Relaxed structures: Mg2SnZn3S3Se3

Films of Mg2SnZn3S3Se3 with (10-10) faces were cut to different thicknesses. Each has the bulk's composition, and bare surfaces. Indices refer to the conventional cell of the ordered crystal (P31m). The in-plane lattice was held at the bulk's, and all atoms relaxed.

The (10-10) surface of Mg2SnZn3S3Se3 (P31m), 6.0 Å film, relaxed in PBE:
12
Lattice="6.9631 0 0 0 7.0663 0 0 0 17.2958" pbc="T T F"
Se 2.265 1.144 6.157
S 4.68 4.486 6.687
Mg 4.291 6.865 6.847
Zn 2.746 3.311 7.053
Sn 1.231 0.055 8.648
Se 5.6 1.113 8.648
Zn 5.779 3.761 8.648
S 1.204 4.088 8.648
Zn 2.746 3.311 10.243
Mg 4.291 6.865 10.448
S 4.68 4.486 10.609
Se 2.265 1.144 11.138

The (10-10) surface of Mg2SnZn3S3Se3 (P31m), 12.1 Å film, relaxed in PBE:
24
Lattice="6.9631 0 0 0 7.0663 0 0 0 23.3261" pbc="T T F"
Se 2.367 1.304 5.966
S 4.616 4.56 6.872
Mg 4.262 6.949 6.853
Zn 2.704 3.329 7.182
Sn 1.203 7.008 8.238
Se 5.669 1.093 8.598
Zn 5.783 3.664 8.701
S 1.165 4.04 8.777
Se 2.344 0.96 10.636
Zn 2.353 3.518 10.739
S 4.645 4.37 10.708
Mg 4.666 6.903 10.677
Zn 5.835 3.518 12.587
S 1.164 4.37 12.618
Mg 1.184 6.903 12.649
Se 5.825 0.96 12.69
S 4.647 4.04 14.549
Zn 2.302 3.664 14.625
Se 2.188 1.093 14.728
Sn 4.685 7.008 15.088
Zn 6.186 3.329 16.144
S 1.135 4.56 16.454
Mg 0.781 6.949 16.473
Se 5.849 1.304 17.36

The (10-10) surface of Mg2SnZn3S3Se3 (P31m), 18.1 Å film, relaxed in PBE:
36
Lattice="6.9631 0 0 0 7.0663 0 0 0 29.3563" pbc="T T F"
Se 2.35 1.474 5.965
Mg 4.23 0.014 6.82
S 4.572 4.695 6.994
Zn 2.663 3.446 7.27
Sn 1.173 7.044 8.132
Se 5.693 1.184 8.522
Zn 5.771 3.73 8.787
S 1.144 4.123 8.897
Se 2.34 0.925 10.535
Mg 4.666 6.892 10.53
Zn 2.343 3.484 10.809
S 4.628 4.375 10.805
Se 5.906 0.981 12.446
Mg 1.206 6.836 12.568
Zn 5.851 3.488 12.673
S 1.18 4.306 12.736
Se 2.191 0.9 14.678
Zn 2.32 3.437 14.678
S 4.655 3.805 14.678
Sn 4.739 6.826 14.678
S 1.18 4.306 16.62
Zn 5.851 3.488 16.684
Mg 1.206 6.836 16.788
Se 5.906 0.981 16.91
Zn 2.343 3.484 18.547
S 4.628 4.375 18.552
Se 2.34 0.925 18.822
Mg 4.666 6.892 18.826
S 1.144 4.123 20.459
Zn 5.771 3.73 20.57
Se 5.693 1.184 20.834
Sn 1.173 7.044 21.225
Zn 2.663 3.446 22.087
S 4.572 4.695 22.362
Mg 4.23 0.014 22.536
Se 2.35 1.474 23.391
